Relaxed structures from a DFT study of Ni on Si's site in Si (Fd-3m)

They can include metastable forms and reference structures, such as a clean host or a free molecule. Learned potentials proposed many of the starting structures, and made any amorphous part.

A periodic cell (NiSi127, charge -2), relaxed in r2SCAN:
128
Lattice="10.8887 -10.8887 0 10.8887 0 10.8887 0 -10.8887 10.8887" pbc="T T T"
Si 10.27 -9.108 1.944
Si 7.516 -6.166 2.015
Si 4.756 -3.375 2.025
Si 1.997 -0.503 2.062
Si 11.612 -12.868 3.395
Si 8.835 -10.213 3.41
Si 6.133 -7.486 3.396
Si 3.408 -4.739 3.401
Si 10.235 -6.171 4.73
Si 4.767 -6.118 4.75
Si 10.201 -11.577 4.77
Si 7.489 -8.851 4.761
Si 12.944 -8.853 4.762
Si 2.031 -3.387 4.759
Si 7.504 -3.419 4.753
Si 4.789 -0.684 4.784
Si 11.584 -15.653 6.123
Si 8.851 -12.937 6.138
Si 14.298 -12.937 6.127
Si 6.136 -10.209 6.111
Si 11.57 -10.21 6.123
Si 3.413 -7.48 6.119
Si 8.853 -7.486 6.117
Si 6.13 -4.764 6.122
Si 10.208 -14.312 7.494
Si 7.485 -11.572 7.49
Si 12.929 -11.574 7.485
Si 4.795 -8.843 7.461
Si 10.215 -8.844 7.486
Si 15.647 -8.841 7.482
Si 2.031 -6.143 7.487
Si 7.505 -6.112 7.484
Si 12.929 -6.098 7.497
Si 4.761 -3.413 7.493
Si 10.23 -3.362 7.51
Si 7.472 -0.68 7.468
Si 14.294 -15.678 8.845
Si 11.573 -12.943 8.849
Si 17.014 -12.933 8.844
Si 3.437 -10.174 8.819
Si 8.851 -10.206 8.847
Si 14.289 -10.208 8.845
Si 6.138 -7.477 8.838
Si 8.853 -4.735 8.847
Si 11.617 -18.436 8.857
Si 8.863 -15.69 8.863
Si 6.125 -12.928 8.862
Si 11.566 -7.47 8.85
Si 10.22 -17.088 10.207
Si 7.494 -14.308 10.204
Si 12.927 -14.319 10.208
Si 4.754 -11.557 10.207
Si 10.21 -11.575 10.206
Si 15.648 -11.573 10.207
Si 1.994 -9.001 10.221
Si 7.493 -8.84 10.209
Si 12.929 -8.839 10.206
Si 18.358 -8.841 10.19
Si 4.759 -6.149 10.219
Si 10.214 -6.095 10.213
Si 15.634 -6.094 10.207
Si 7.502 -3.375 10.222
Si 12.915 -3.312 10.23
Si 10.208 -0.446 10.273
Ni 11.635 -21.149 11.542
Si 14.262 -18.454 11.515
Si 19.759 -12.843 11.535
Si 8.895 -18.48 11.591
Si 6.132 -15.657 11.58
Si 11.568 -15.699 11.562
Si 17.015 -15.649 11.554
Si 8.852 -12.943 11.569
Si 14.284 -12.944 11.563
Si 3.364 -12.835 11.624
Si 6.129 -10.205 11.567
Si 11.569 -10.206 11.567
Si 17.008 -10.208 11.565
Si 8.852 -7.468 11.566
Si 14.284 -7.469 11.57
Si 11.568 -4.715 11.571
Si 12.924 -17.09 12.908
Si 10.215 -14.318 12.921
Si 15.636 -14.315 12.928
Si 7.491 -11.571 12.926
Si 12.929 -11.575 12.927
Si 18.357 -11.575 12.941
Si 4.76 -8.849 12.93
Si 10.21 -8.837 12.928
Si 15.648 -8.842 12.924
Si 7.495 -6.102 12.93
Si 12.927 -6.094 12.925
Si 10.219 -3.324 12.92
Si 11.543 -18.491 14.223
Si 14.335 -21.114 14.329
Si 17.017 -18.368 14.277
Si 8.857 -15.687 14.283
Si 14.268 -15.695 14.271
Si 19.753 -15.608 14.27
Si 6.135 -12.936 14.295
Si 11.565 -12.941 14.285
Si 16.99 -12.94 14.287
Si 8.85 -10.206 14.288
Si 14.287 -10.204 14.288
Si 11.572 -7.468 14.286
Si 12.93 -14.308 15.641
Si 10.211 -11.57 15.65
Si 7.485 -8.839 15.647
Si 12.929 -8.839 15.649
Si 10.206 -6.1 15.639
Si 15.651 -17.018 15.65
Si 18.37 -14.284 15.652
Si 15.643 -11.572 15.654
Si 17.017 -21.095 17.014
Si 14.278 -18.363 17.02
Si 19.741 -18.363 17.001
Si 11.557 -15.652 17.008
Si 17.006 -15.647 17.012
Si 8.848 -12.933 17.012
Si 14.273 -12.93 17.012
Si 11.568 -10.202 17.012
Si 18.369 -17.014 18.37
Si 15.648 -14.278 18.376
Si 12.939 -11.55 18.383
Si 10.201 -8.838 18.369
Si 19.697 -21.095 19.698
Si 16.991 -18.357 19.739
Si 14.264 -15.598 19.757
Si 11.531 -12.813 19.794

A periodic cell (NiSi127), relaxed in r2SCAN:
128
Lattice="10.8887 -10.8887 0 10.8887 0 10.8887 0 -10.8887 10.8887" pbc="T T T"
Si 1.932 -0.548 1.907
Si 10.283 -8.942 1.997
Si 7.493 -6.135 2.04
Si 4.742 -3.381 2.03
Si 11.556 -12.878 3.342
Si 8.855 -10.213 3.387
Si 6.122 -7.487 3.399
Si 3.394 -4.753 3.392
Si 2.03 -3.375 4.731
Si 4.741 -0.671 4.736
Si 10.202 -11.57 4.757
Si 7.489 -8.846 4.753
Si 12.931 -8.842 4.757
Si 4.759 -6.116 4.756
Si 10.208 -6.134 4.75
Si 7.479 -3.399 4.756
Si 11.572 -15.646 6.12
Si 8.851 -12.936 6.127
Si 14.28 -12.92 6.107
Si 6.13 -10.211 6.122
Si 11.568 -10.208 6.114
Si 3.405 -7.484 6.125
Si 8.851 -7.491 6.117
Si 6.123 -4.762 6.12
Si 10.21 -14.297 7.49
Si 7.49 -11.57 7.486
Si 12.925 -11.566 7.482
Si 10.211 -8.85 7.482
Si 15.654 -8.85 7.49
Si 4.771 -8.841 7.483
Si 2.045 -6.133 7.496
Si 7.489 -6.125 7.477
Si 12.929 -6.127 7.486
Si 4.755 -3.396 7.469
Si 10.204 -3.403 7.487
Si 7.486 -0.685 7.491
Si 14.293 -15.647 8.842
Si 11.571 -12.931 8.846
Si 17.004 -12.932 8.842
Si 8.85 -10.207 8.846
Si 14.289 -10.211 8.847
Si 6.132 -7.485 8.843
Si 11.567 -7.487 8.847
Si 8.847 -4.768 8.845
Si 11.594 -18.412 8.895
Si 8.859 -15.665 8.859
Si 6.133 -12.934 8.852
Si 3.407 -10.198 8.863
Si 10.222 -17.031 10.221
Si 7.494 -14.296 10.211
Si 12.932 -14.291 10.21
Si 4.772 -11.564 10.205
Si 10.212 -11.568 10.207
Si 15.648 -11.572 10.21
Si 18.383 -8.862 10.218
Si 7.491 -8.845 10.208
Si 12.927 -8.85 10.208
Si 4.781 -6.108 10.196
Si 10.207 -6.127 10.21
Si 15.653 -6.131 10.212
Si 7.469 -3.416 10.196
Si 12.923 -3.402 10.206
Si 2.084 -8.881 10.308
Si 10.222 -0.697 10.306
Ni 11.523 -21.048 11.452
Si 8.876 -18.41 11.579
Si 14.326 -18.349 11.573
Si 11.575 -15.655 11.573
Si 17.015 -15.652 11.579
Si 6.121 -15.649 11.568
Si 19.706 -12.957 11.572
Si 3.364 -12.887 11.553
Si 8.851 -12.928 11.571
Si 14.29 -12.932 11.574
Si 6.13 -10.203 11.57
Si 11.569 -10.209 11.574
Si 17.009 -10.215 11.573
Si 8.848 -7.486 11.574
Si 14.287 -7.489 11.572
Si 11.563 -4.763 11.571
Si 12.937 -17.015 12.933
Si 10.213 -14.29 12.931
Si 15.65 -14.294 12.937
Si 7.491 -11.564 12.931
Si 12.93 -11.571 12.936
Si 18.366 -11.578 12.935
Si 15.647 -8.852 12.932
Si 4.778 -8.834 12.934
Si 10.209 -8.847 12.937
Si 7.489 -6.125 12.938
Si 12.923 -6.127 12.931
Si 10.196 -3.408 12.932
Si 14.254 -21.08 14.24
Si 11.568 -18.396 14.267
Si 17.025 -18.374 14.307
Si 8.848 -15.653 14.287
Si 14.29 -15.653 14.3
Si 19.737 -15.659 14.305
Si 6.115 -12.922 14.281
Si 11.57 -12.931 14.3
Si 17.007 -12.934 14.301
Si 8.849 -10.207 14.3
Si 14.289 -10.21 14.3
Si 11.568 -7.486 14.3
Si 15.655 -17.013 15.659
Si 12.931 -14.29 15.664
Si 18.372 -14.295 15.66
Si 10.212 -11.567 15.661
Si 15.647 -11.572 15.664
Si 7.495 -8.846 15.669
Si 12.928 -8.849 15.661
Si 10.207 -6.131 15.668
Si 17.006 -21.097 17.007
Si 14.294 -18.377 17.015
Si 19.748 -18.385 17.042
Si 11.567 -15.656 17.012
Si 17.016 -15.656 17.026
Si 8.844 -12.931 17.013
Si 14.285 -12.926 17.034
Si 11.571 -10.209 17.03
Si 18.378 -17.019 18.389
Si 15.653 -14.292 18.385
Si 12.925 -11.564 18.403
Si 10.22 -8.861 18.411
Si 17.02 -18.384 19.746
Si 14.29 -15.656 19.741
Si 19.757 -21.12 19.771
Si 11.552 -12.92 19.761

A periodic cell (NiSi127, charge -1, atomic moments summing to 0.6 μB), relaxed in r2SCAN:
128
Lattice="10.8887 -10.8887 0 10.8887 0 10.8887 0 -10.8887 10.8887" pbc="T T T"
Si 10.308 -8.953 1.927
Si 7.501 -6.14 2.029
Si 4.755 -3.391 2.033
Si 1.959 -0.578 1.968
Si 11.589 -12.901 3.369
Si 8.885 -10.206 3.357
Si 6.133 -7.489 3.395
Si 3.405 -4.759 3.399
Si 10.212 -11.572 4.747
Si 7.504 -8.857 4.74
Si 12.936 -8.849 4.748
Si 10.221 -6.144 4.739
Si 2.035 -3.392 4.747
Si 4.759 -0.673 4.75
Si 4.767 -6.126 4.756
Si 7.49 -3.407 4.756
Si 11.575 -15.648 6.119
Si 8.852 -12.925 6.119
Si 14.291 -12.928 6.112
Si 6.13 -10.204 6.118
Si 11.571 -10.208 6.112
Si 3.406 -7.485 6.125
Si 8.854 -7.492 6.108
Si 6.127 -4.766 6.119
Si 10.208 -14.292 7.481
Si 7.485 -11.569 7.482
Si 12.931 -11.568 7.479
Si 4.759 -8.851 7.491
Si 10.213 -8.849 7.479
Si 15.654 -8.845 7.481
Si 2.038 -6.129 7.486
Si 7.493 -6.13 7.474
Si 12.932 -6.12 7.484
Si 4.761 -3.401 7.476
Si 10.213 -3.395 7.491
Si 7.485 -0.678 7.48
Si 8.852 -15.654 8.849
Si 14.294 -15.655 8.84
Si 11.572 -12.931 8.842
Si 17.014 -12.933 8.839
Si 8.848 -10.206 8.844
Si 14.293 -10.208 8.842
Si 6.127 -7.485 8.84
Si 11.569 -7.483 8.844
Si 8.847 -4.763 8.84
Si 11.595 -18.394 8.871
Si 6.12 -12.922 8.851
Si 3.376 -10.185 8.882
Si 10.212 -17.025 10.202
Si 7.485 -14.291 10.205
Si 12.931 -14.295 10.205
Si 4.749 -11.564 10.211
Si 10.21 -11.569 10.205
Si 15.655 -11.569 10.204
Si 7.485 -8.846 10.207
Si 12.932 -8.846 10.205
Si 18.383 -8.85 10.2
Si 4.772 -6.12 10.204
Si 10.21 -6.12 10.207
Si 15.652 -6.119 10.204
Si 7.479 -3.41 10.203
Si 12.925 -3.379 10.213
Si 2 -8.872 10.302
Si 10.214 -0.629 10.29
Ni 11.579 -21.116 11.493
Si 8.882 -18.411 11.571
Si 14.3 -18.37 11.554
Si 6.127 -15.653 11.569
Si 11.571 -15.66 11.565
Si 17.014 -15.652 11.565
Si 3.373 -12.894 11.587
Si 8.847 -12.93 11.567
Si 14.293 -12.932 11.565
Si 19.727 -12.935 11.551
Si 6.12 -10.205 11.568
Si 11.57 -10.207 11.568
Si 17.019 -10.208 11.564
Si 8.847 -7.482 11.567
Si 14.292 -7.483 11.567
Si 11.568 -4.753 11.568
Si 12.937 -17.021 12.925
Si 10.212 -14.294 12.925
Si 15.654 -14.293 12.93
Si 7.485 -11.567 12.927
Si 12.932 -11.57 12.929
Si 18.379 -11.574 12.924
Si 4.758 -8.842 12.93
Si 10.208 -8.844 12.93
Si 15.655 -8.849 12.925
Si 7.487 -6.12 12.931
Si 12.929 -6.12 12.927
Si 10.207 -3.387 12.926
Si 11.568 -18.417 14.243
Si 14.275 -21.111 14.264
Si 17.015 -18.375 14.291
Si 8.852 -15.662 14.283
Si 14.288 -15.652 14.29
Si 19.741 -15.646 14.289
Si 6.124 -12.931 14.288
Si 11.568 -12.93 14.291
Si 17.012 -12.926 14.29
Si 8.847 -10.207 14.291
Si 14.292 -10.206 14.291
Si 11.571 -7.482 14.292
Si 15.653 -17.011 15.652
Si 12.932 -14.288 15.656
Si 18.375 -14.289 15.651
Si 10.21 -11.567 15.654
Si 15.65 -11.569 15.657
Si 7.489 -8.844 15.656
Si 12.929 -8.847 15.655
Si 10.207 -6.123 15.655
Si 17.01 -21.1 17.007
Si 14.288 -18.376 17.008
Si 19.744 -18.379 17.024
Si 11.566 -15.656 17.007
Si 17.013 -15.649 17.015
Si 8.847 -12.933 17.012
Si 14.281 -12.919 17.028
Si 11.568 -10.205 17.022
Si 18.375 -17.013 18.376
Si 15.65 -14.286 18.378
Si 12.921 -11.559 18.4
Si 10.212 -8.85 18.397
Si 19.743 -21.121 19.748
Si 17.014 -18.375 19.737
Si 14.283 -15.641 19.742
Si 11.543 -12.896 19.772

A periodic cell (NiSi53, charge -2), relaxed in HSE06:
54
Lattice="8.1665 -8.1665 0 8.1665 0 8.1665 0 -8.1665 8.1665" pbc="T T T"
Si 7.691 -6.342 2.044
Si 4.762 -3.404 1.996
Si 1.842 -0.452 2.036
Si 8.856 -10.165 3.396
Si 6.154 -7.482 3.409
Si 3.409 -4.753 3.393
Si 4.768 -6.128 4.743
Si 2.034 -3.394 4.744
Si 7.49 -3.412 4.739
Si 4.753 -0.679 4.739
Si 7.472 -8.862 4.791
Si 10.23 -6.104 4.798
Si 8.904 -12.955 6.124
Si 11.579 -10.221 6.122
Si 8.847 -7.483 6.14
Si 3.387 -7.434 6.117
Si 6.113 -4.754 6.12
Si 6.116 -10.222 6.165
Si 7.51 -11.608 7.477
Si 10.216 -8.854 7.485
Si 4.732 -8.825 7.474
Si 1.991 -6.197 7.549
Si 7.479 -6.113 7.488
Si 12.966 -6.146 7.472
Si 4.764 -3.405 7.507
Si 10.186 -3.361 7.475
Si 7.534 -0.614 7.537
Ni 8.839 -15.653 8.742
Si 11.55 -12.954 8.791
Si 14.311 -10.182 8.787
Si 6.227 -13.037 8.861
Si 8.852 -10.225 8.852
Si 3.3 -10.101 8.861
Si 6.111 -7.483 8.852
Si 11.586 -7.49 8.851
Si 8.844 -4.743 8.854
Si 10.22 -11.6 10.199
Si 12.961 -8.855 10.201
Si 7.487 -8.849 10.199
Si 4.743 -6.11 10.2
Si 10.21 -6.124 10.197
Si 7.478 -3.363 10.197
Si 11.542 -15.646 11.572
Si 8.848 -12.969 11.569
Si 14.298 -12.924 11.561
Si 6.114 -10.219 11.557
Si 11.57 -10.208 11.561
Si 8.848 -7.486 11.573
Si 12.934 -11.565 12.93
Si 10.211 -8.849 12.935
Si 7.486 -6.121 12.936
Si 14.303 -15.705 14.276
Si 11.586 -12.909 14.333
Si 8.791 -10.189 14.282

A periodic cell (NiSi53, charge -4), relaxed in HSE06:
54
Lattice="8.1665 -8.1665 0 8.1665 0 8.1665 0 -8.1665 8.1665" pbc="T T T"
Si 7.565 -6.198 1.908
Si 1.934 -0.564 1.891
Si 4.75 -3.388 2.051
Si 8.926 -10.156 3.358
Si 6.159 -7.393 3.363
Si 3.394 -4.754 3.45
Si 7.494 -8.825 4.696
Si 10.192 -6.126 4.702
Si 4.744 -6.156 4.784
Si 1.993 -3.402 4.783
Si 7.51 -3.384 4.783
Si 4.762 -0.635 4.782
Si 6.139 -10.182 6.105
Si 11.582 -10.225 6.134
Si 8.84 -7.477 6.112
Si 6.093 -4.739 6.133
Si 8.906 -12.97 6.188
Si 3.35 -7.419 6.186
Si 7.472 -11.586 7.473
Si 4.736 -8.848 7.472
Si 10.207 -8.843 7.48
Si 7.475 -6.113 7.481
Si 12.949 -6.106 7.473
Si 4.756 -3.4 7.55
Si 10.211 -3.372 7.472
Si 1.877 -6.281 7.646
Si 7.636 -0.518 7.634
Si 11.502 -12.984 8.784
Si 14.346 -10.142 8.777
Ni 8.825 -15.637 8.907
Si 6.121 -12.925 8.912
Si 3.381 -10.185 8.908
Si 8.837 -10.215 8.852
Si 6.107 -7.486 8.854
Si 11.579 -7.474 8.851
Si 8.848 -4.745 8.853
Si 10.196 -11.604 10.204
Si 7.48 -8.843 10.221
Si 12.976 -8.829 10.2
Si 4.716 -6.125 10.202
Si 10.206 -6.117 10.22
Si 7.491 -3.348 10.198
Si 11.522 -15.725 11.529
Si 8.759 -12.956 11.537
Si 14.298 -12.93 11.544
Si 11.563 -10.193 11.545
Si 6.113 -10.199 11.613
Si 8.841 -7.479 11.606
Si 12.932 -11.561 12.908
Si 10.214 -8.851 12.962
Si 7.471 -6.107 12.969
Si 11.55 -12.935 14.272
Si 8.779 -10.159 14.346
Si 14.326 -15.708 14.35

A periodic cell (NiSi53, charge -3, net moment 1 μB), relaxed in HSE06:
54
Lattice="8.1665 -8.1665 0 8.1665 0 8.1665 0 -8.1665 8.1665" pbc="T T T"
Si 7.652 -6.293 1.932
Si 4.777 -3.417 2.014
Si 1.92 -0.542 1.985
Si 8.908 -10.177 3.388
Si 6.175 -7.433 3.373
Si 3.414 -4.763 3.417
Si 7.488 -8.851 4.733
Si 10.221 -6.121 4.739
Si 4.771 -6.15 4.759
Si 2.027 -3.411 4.766
Si 7.509 -3.413 4.755
Si 4.772 -0.671 4.762
Si 6.13 -10.203 6.13
Si 11.585 -10.227 6.129
Si 8.853 -7.488 6.115
Si 6.116 -4.758 6.127
Si 8.905 -12.959 6.151
Si 3.379 -7.43 6.151
Si 7.49 -11.599 7.473
Si 10.216 -8.852 7.484
Si 4.735 -8.848 7.478
Si 7.49 -6.125 7.485
Si 12.96 -6.124 7.471
Si 4.768 -3.409 7.519
Si 10.21 -3.364 7.478
Si 1.953 -6.213 7.575
Si 7.559 -0.588 7.56
Ni 8.879 -15.694 8.778
Si 11.538 -12.967 8.787
Si 14.326 -10.174 8.783
Si 6.189 -12.994 8.889
Si 3.362 -10.162 8.904
Si 8.854 -10.231 8.853
Si 6.107 -7.485 8.854
Si 11.594 -7.489 8.852
Si 8.849 -4.742 8.853
Si 10.216 -11.613 10.207
Si 7.488 -8.851 10.202
Si 12.98 -8.848 10.204
Si 4.728 -6.121 10.206
Si 10.213 -6.125 10.202
Si 7.491 -3.354 10.202
Si 8.802 -12.981 11.54
Si 11.55 -15.703 11.561
Si 14.307 -12.934 11.551
Si 6.125 -10.222 11.578
Si 11.567 -10.199 11.552
Si 8.852 -7.489 11.585
Si 12.936 -11.567 12.912
Si 7.486 -6.121 12.949
Si 10.218 -8.853 12.954
Si 14.311 -15.705 14.307
Si 11.569 -12.925 14.299
Si 8.79 -10.183 14.311

A periodic cell (NiSi53, net moment 2 μB), relaxed in HSE06:
54
Lattice="8.1665 -8.1665 0 8.1665 0 8.1665 0 -8.1665 8.1665" pbc="T T T"
Si 4.764 -3.402 2.04
Si 7.554 -6.195 2.063
Si 1.979 -0.604 2.064
Si 8.832 -10.204 3.403
Si 6.124 -7.5 3.406
Si 3.399 -4.766 3.397
Si 7.482 -8.85 4.775
Si 4.76 -6.119 4.762
Si 10.216 -6.117 4.779
Si 2.047 -3.407 4.762
Si 7.479 -3.4 4.761
Si 4.766 -0.688 4.76
Si 8.858 -12.951 6.128
Si 6.12 -10.213 6.132
Si 11.572 -10.212 6.126
Si 3.385 -7.473 6.126
Si 8.848 -7.485 6.132
Si 6.12 -4.761 6.126
Si 7.501 -11.574 7.471
Si 4.76 -8.831 7.47
Si 10.211 -8.849 7.483
Si 1.99 -6.184 7.536
Si 7.485 -6.12 7.482
Si 12.936 -6.136 7.472
Si 4.762 -3.403 7.488
Si 10.197 -3.394 7.473
Si 7.525 -0.632 7.52
Ni 8.839 -15.662 8.844
Si 6.167 -12.971 8.82
Si 11.553 -12.948 8.811
Si 3.364 -10.164 8.82
Si 8.85 -10.213 8.848
Si 14.304 -10.193 8.812
Si 6.121 -7.482 8.848
Si 11.573 -7.488 8.848
Si 8.845 -4.757 8.848
Si 10.223 -11.577 10.189
Si 12.942 -8.855 10.191
Si 7.491 -8.842 10.197
Si 4.758 -6.11 10.191
Si 10.205 -6.127 10.198
Si 7.478 -3.388 10.19
Si 11.573 -15.629 11.573
Si 8.87 -12.931 11.569
Si 14.292 -12.923 11.558
Si 6.129 -10.205 11.561
Si 11.574 -10.208 11.558
Si 8.848 -7.486 11.571
Si 12.933 -11.566 12.92
Si 10.216 -8.847 12.92
Si 7.485 -6.117 12.92
Si 14.305 -15.657 14.283
Si 11.579 -12.92 14.3
Si 8.844 -10.19 14.287

A periodic cell (NiSi53, charge -1, net moment 3 μB), relaxed in HSE06:
54
Lattice="8.1665 -8.1665 0 8.1665 0 8.1665 0 -8.1665 8.1665" pbc="T T T"
Si 7.503 -6.137 2.004
Si 4.764 -3.402 2.048
Si 2.029 -0.664 2.004
Si 8.864 -10.204 3.39
Si 6.13 -7.465 3.39
Si 3.4 -4.766 3.415
Si 7.49 -8.842 4.736
Si 10.208 -6.125 4.74
Si 4.755 -6.134 4.771
Si 2.033 -3.411 4.772
Si 7.493 -3.395 4.77
Si 4.771 -0.672 4.77
Si 8.866 -12.959 6.149
Si 6.131 -10.201 6.111
Si 11.575 -10.214 6.126
Si 3.373 -7.464 6.149
Si 8.847 -7.485 6.118
Si 6.117 -4.759 6.126
Si 7.489 -11.572 7.464
Si 4.759 -8.843 7.464
Si 10.211 -8.846 7.479
Si 7.486 -6.122 7.479
Si 12.937 -6.123 7.466
Si 4.762 -3.404 7.497
Si 10.21 -3.398 7.466
Si 7.563 -0.603 7.549
Si 1.954 -6.212 7.563
Si 11.541 -12.958 8.805
Si 6.124 -12.926 8.838
Si 3.406 -10.209 8.838
Si 8.846 -10.212 8.845
Si 14.316 -10.183 8.805
Si 6.119 -7.487 8.845
Si 11.577 -7.483 8.845
Si 8.85 -4.757 8.845
Ni 8.839 -15.66 8.924
Si 10.216 -11.582 10.19
Si 7.488 -8.844 10.203
Si 12.951 -8.848 10.191
Si 4.749 -6.118 10.19
Si 10.208 -6.125 10.203
Si 7.484 -3.383 10.19
Si 11.567 -15.664 11.556
Si 8.837 -12.932 11.556
Si 14.295 -12.93 11.551
Si 6.128 -10.205 11.58
Si 11.571 -10.203 11.551
Si 8.848 -7.485 11.58
Si 12.934 -11.565 12.91
Si 10.219 -8.85 12.93
Si 7.482 -6.115 12.93
Si 14.318 -15.666 14.309
Si 11.569 -12.931 14.277
Si 8.835 -10.182 14.309

A periodic cell (NiSi53, charge -4), relaxed in DD-RSH-CAM:
54
Lattice="8.1665 -8.1665 0 8.1665 0 8.1665 0 -8.1665 8.1665" pbc="T T T"
Si 7.531 -6.166 1.95
Si 1.847 -0.478 1.88
Si 4.699 -3.338 2.038
Si 8.925 -10.139 3.353
Si 6.159 -7.41 3.379
Si 3.405 -4.757 3.446
Si 7.495 -8.838 4.71
Si 10.207 -6.131 4.717
Si 4.761 -6.158 4.778
Si 1.996 -3.413 4.77
Si 7.516 -3.402 4.778
Si 4.772 -0.642 4.769
Si 6.153 -10.203 6.125
Si 11.578 -10.223 6.122
Si 8.839 -7.476 6.118
Si 6.092 -4.737 6.136
Si 8.924 -12.995 6.183
Si 3.378 -7.425 6.176
Si 7.488 -11.615 7.479
Si 4.747 -8.852 7.471
Si 10.209 -8.845 7.477
Si 7.471 -6.108 7.484
Si 12.972 -6.12 7.479
Si 4.75 -3.392 7.543
Si 10.211 -3.38 7.471
Si 1.929 -6.266 7.624
Si 7.616 -0.561 7.614
Ni 8.748 -15.554 8.837
Si 11.523 -12.982 8.792
Si 14.346 -10.161 8.786
Si 6.095 -12.901 8.923
Si 8.848 -10.228 8.851
Si 3.315 -10.12 8.894
Si 6.115 -7.492 8.86
Si 11.592 -7.486 8.853
Si 8.854 -4.753 8.861
Si 10.204 -11.615 10.208
Si 7.491 -8.856 10.219
Si 12.985 -8.839 10.204
Si 4.723 -6.131 10.209
Si 10.219 -6.127 10.219
Si 7.498 -3.354 10.207
Si 11.509 -15.726 11.524
Si 8.778 -12.963 11.554
Si 14.295 -12.928 11.555
Si 6.117 -10.21 11.609
Si 11.557 -10.189 11.55
Si 8.839 -7.477 11.606
Si 12.929 -11.558 12.918
Si 10.213 -8.849 12.965
Si 7.471 -6.108 12.968
Si 14.344 -15.723 14.345
Si 11.568 -12.945 14.29
Si 8.782 -10.179 14.337

A periodic cell (NiSi53, charge -3, net moment 1 μB), relaxed in DD-RSH-CAM:
54
Lattice="8.1665 -8.1665 0 8.1665 0 8.1665 0 -8.1665 8.1665" pbc="T T T"
Si 7.582 -6.209 1.917
Si 4.774 -3.414 2.026
Si 2.004 -0.633 1.987
Si 8.913 -10.185 3.383
Si 6.174 -7.417 3.363
Si 3.411 -4.765 3.431
Si 7.499 -8.838 4.712
Si 10.208 -6.13 4.718
Si 4.772 -6.161 4.766
Si 2.016 -3.408 4.774
Si 7.517 -3.415 4.763
Si 4.767 -0.658 4.771
Si 6.139 -10.191 6.111
Si 11.58 -10.222 6.135
Si 8.852 -7.486 6.112
Si 6.115 -4.759 6.133
Si 8.902 -12.948 6.158
Si 3.382 -7.429 6.162
Si 7.484 -11.583 7.471
Si 4.745 -8.85 7.475
Si 10.211 -8.846 7.485
Si 7.491 -6.127 7.485
Si 12.951 -6.119 7.471
Si 4.763 -3.407 7.526
Si 10.215 -3.381 7.475
Si 7.517 -0.637 7.531
Si 1.986 -6.17 7.553
Ni 8.904 -15.726 8.753
Si 11.545 -12.959 8.804
Si 14.318 -10.186 8.8
Si 6.152 -12.954 8.887
Si 3.398 -10.2 8.896
Si 8.85 -10.223 8.854
Si 6.115 -7.49 8.854
Si 11.588 -7.485 8.852
Si 8.853 -4.752 8.853
Si 10.211 -11.601 10.209
Si 7.489 -8.851 10.212
Si 12.974 -8.84 10.205
Si 4.736 -6.129 10.207
Si 10.214 -6.125 10.211
Si 7.497 -3.367 10.204
Si 8.789 -12.972 11.533
Si 11.553 -15.711 11.553
Si 14.309 -12.939 11.556
Si 6.124 -10.217 11.594
Si 11.565 -10.192 11.557
Si 8.85 -7.487 11.593
Si 12.936 -11.565 12.909
Si 10.215 -8.849 12.963
Si 7.488 -6.122 12.961
Si 14.305 -15.704 14.315
Si 11.562 -12.935 14.279
Si 8.793 -10.194 14.317

A periodic cell (NiSi53, charge -2, net moment 2 μB), relaxed in DD-RSH-CAM:
54
Lattice="8.1665 -8.1665 0 8.1665 0 8.1665 0 -8.1665 8.1665" pbc="T T T"
Si 7.531 -6.169 1.984
Si 4.763 -3.403 2.017
Si 1.995 -0.636 1.984
Si 8.891 -10.182 3.38
Si 6.152 -7.44 3.381
Si 3.406 -4.759 3.413
Si 7.491 -8.842 4.728
Si 10.206 -6.129 4.733
Si 4.772 -6.144 4.753
Si 2.023 -3.392 4.754
Si 7.505 -3.41 4.755
Si 4.756 -0.66 4.756
Si 8.889 -12.922 6.134
Si 6.137 -10.194 6.128
Si 11.572 -10.211 6.132
Si 8.845 -7.486 6.117
Si 3.41 -7.443 6.135
Si 6.121 -4.763 6.13
Si 7.485 -11.582 7.482
Si 4.749 -8.848 7.483
Si 10.206 -8.843 7.486
Si 2.102 -6.064 7.469
Si 7.488 -6.127 7.488
Si 12.945 -6.123 7.482
Si 4.765 -3.403 7.505
Si 10.21 -3.389 7.483
Si 7.445 -0.722 7.489
Ni 8.859 -15.638 8.702
Si 11.582 -12.917 8.838
Si 14.282 -10.216 8.833
Si 6.139 -12.945 8.883
Si 3.387 -10.194 8.884
Si 8.846 -10.214 8.855
Si 6.118 -7.488 8.856
Si 11.578 -7.486 8.855
Si 8.848 -4.757 8.857
Si 10.205 -11.583 10.214
Si 7.488 -8.845 10.215
Si 12.951 -8.842 10.213
Si 4.748 -6.128 10.213
Si 10.207 -6.127 10.213
Si 7.488 -3.384 10.212
Si 11.542 -15.696 11.549
Si 8.805 -12.957 11.55
Si 14.298 -12.936 11.574
Si 6.117 -10.214 11.58
Si 11.565 -10.2 11.575
Si 8.847 -7.486 11.597
Si 12.932 -11.567 12.934
Si 10.21 -8.848 12.96
Si 7.484 -6.124 12.961
Si 14.287 -15.697 14.308
Si 11.559 -12.94 14.294
Si 8.804 -10.213 14.306
